Relaxed structures: PbSrSn2O6

Hydrostatic pressure was applied to PbSrSn2O6. The atoms and the lattice relaxed at each pressure.

PbSrSn2O6 (P-6m2), at 1.5 GPa, relaxed in r2SCAN (VASP):
{"group": "P-6m2", "cell": {"a": 5.642, "c": 5.418}, "sites": [["O", "3j", 0.3438, 0.1719, 0], ["O", "3k", 0.5058, 0.0116, 0.5], ["Pb", "1c", "1/3", "2/3", 0], ["Sn", "2i", "2/3", "1/3", 0.2501], ["Sr", "1b", 0, 0, 0.5]]}

PbSrSn2O6 (P-6m2), at 1.5 GPa, relaxed in PBEsol (VASP):
{"group": "P-6m2", "cell": {"a": 5.602, "c": 5.423}, "sites": [["O", "3j", 0.3401, 0.17, 0], ["O", "3k", 0.504, 0.0079, 0.5], ["Pb", "1c", "1/3", "2/3", 0], ["Sn", "2i", "2/3", "1/3", 0.2501], ["Sr", "1b", 0, 0, 0.5]]}

PbSrSn2O6 (P-6m2), at 3 GPa, relaxed in r2SCAN (VASP):
{"group": "P-6m2", "cell": {"a": 5.606, "c": 5.397}, "sites": [["O", "3j", 0.3418, 0.1709, 0], ["O", "3k", 0.5048, 0.0096, 0.5], ["Pb", "1c", "1/3", "2/3", 0], ["Sn", "2i", "2/3", "1/3", 0.2501], ["Sr", "1b", 0, 0, 0.5]]}

PbSrSn2O6 (P-6m2), at 3 GPa, relaxed in PBEsol (VASP):
{"group": "P-6m2", "cell": {"a": 5.566, "c": 5.401}, "sites": [["O", "3j", 0.338, 0.169, 0], ["O", "3k", 0.503, 0.0059, 0.5], ["Pb", "1c", "1/3", "2/3", 0], ["Sn", "2i", "2/3", "1/3", 0.2501], ["Sr", "1b", 0, 0, 0.5]]}

PbSrSn2O6 (P-6m2), at 6 GPa, relaxed in r2SCAN (VASP):
{"group": "P-6m2", "cell": {"a": 5.542, "c": 5.359}, "sites": [["O", "3j", 0.3383, 0.1691, 0], ["O", "3k", 0.5031, 0.0062, 0.5], ["Pb", "1c", "1/3", "2/3", 0], ["Sn", "2i", "2/3", "1/3", 0.2501], ["Sr", "1b", 0, 0, 0.5]]}

PbSrSn2O6 (P-6m2), at 6 GPa, relaxed in PBEsol (VASP):
{"group": "P-6m2", "cell": {"a": 5.503, "c": 5.36}, "sites": [["O", "3j", 0.3344, 0.1672, 0], ["O", "3k", 0.5012, 0.0025, 0.5], ["Pb", "1c", "1/3", "2/3", 0], ["Sn", "2i", "2/3", "1/3", 0.2501], ["Sr", "1b", 0, 0, 0.5]]}
